Relaxed structures: Fe5Co3

Biaxial strain was applied to Fe5Co3 in the (001) plane. Positive strain is tensile. Indices refer to the conventional cell of the ordered crystal (Cmmm). On the cubic axes of the simpler crystal in which Fe and Co aren't told apart, (001) is of the type {110}. The atoms and the rest of the lattice relaxed, so that the only stress is the imposed one.

Fe5Co3 (Cmmm), spin-polarized, relaxed in PBE (VASP):
{"group": "Cmmm", "cell": {"a": 2.83, "b": 4.036, "c": 16.052}, "sites": [["Co", "2c", 0, 0.5, 0.5], ["Co", "4k", 0, 0, 0.1245], ["Fe", "2b", 0, 0.5, 0], ["Fe", "4k", 0, 0, 0.3755], ["Fe", "4l", 0, 0.5, 0.2491]]}

Fe5Co3 (Cmmm), -1.5% biaxial strain in the (001) plane, spin-polarized, relaxed in PBE (VASP):
{"group": "Cmmm", "cell": {"a": 2.788, "b": 3.976, "c": 16.219}, "sites": [["Co", "2c", 0, 0.5, 0.5], ["Co", "4k", 0, 0, 0.1245], ["Fe", "2b", 0, 0.5, 0], ["Fe", "4k", 0, 0, 0.3754], ["Fe", "4l", 0, 0.5, 0.2492]]}

Fe5Co3 (Cmmm), -0.75% biaxial strain in the (001) plane, spin-polarized, relaxed in PBE (VASP):
{"group": "Cmmm", "cell": {"a": 2.809, "b": 4.006, "c": 16.135}, "sites": [["Co", "2c", 0, 0.5, 0.5], ["Co", "4k", 0, 0, 0.1245], ["Fe", "2b", 0, 0.5, 0], ["Fe", "4k", 0, 0, 0.3754], ["Fe", "4l", 0, 0.5, 0.2491]]}

Fe5Co3 (Cmmm), +0.75% biaxial strain in the (001) plane, spin-polarized, relaxed in PBE (VASP):
{"group": "Cmmm", "cell": {"a": 2.852, "b": 4.066, "c": 15.968}, "sites": [["Co", "2c", 0, 0.5, 0.5], ["Co", "4k", 0, 0, 0.1244], ["Fe", "2b", 0, 0.5, 0], ["Fe", "4k", 0, 0, 0.3755], ["Fe", "4l", 0, 0.5, 0.2491]]}

Fe5Co3 (Cmmm), +1.5% biaxial strain in the (001) plane, spin-polarized, relaxed in PBE (VASP):
{"group": "Cmmm", "cell": {"a": 2.873, "b": 4.097, "c": 15.883}, "sites": [["Co", "2c", 0, 0.5, 0.5], ["Co", "4k", 0, 0, 0.1244], ["Fe", "2b", 0, 0.5, 0], ["Fe", "4k", 0, 0, 0.3755], ["Fe", "4l", 0, 0.5, 0.249]]}

Fe5Co3 (Cmmm), +1.5% biaxial strain in the (001) plane, other dimensions held, spin-polarized, relaxed in PBE (VASP):
{"group": "Cmmm", "cell": {"a": 2.873, "b": 4.097, "c": 16.052}, "sites": [["Co", "2c", 0, 0.5, 0.5], ["Co", "4k", 0, 0, 0.1244], ["Fe", "2b", 0, 0.5, 0], ["Fe", "4k", 0, 0, 0.3756], ["Fe", "4l", 0, 0.5, 0.249]]}
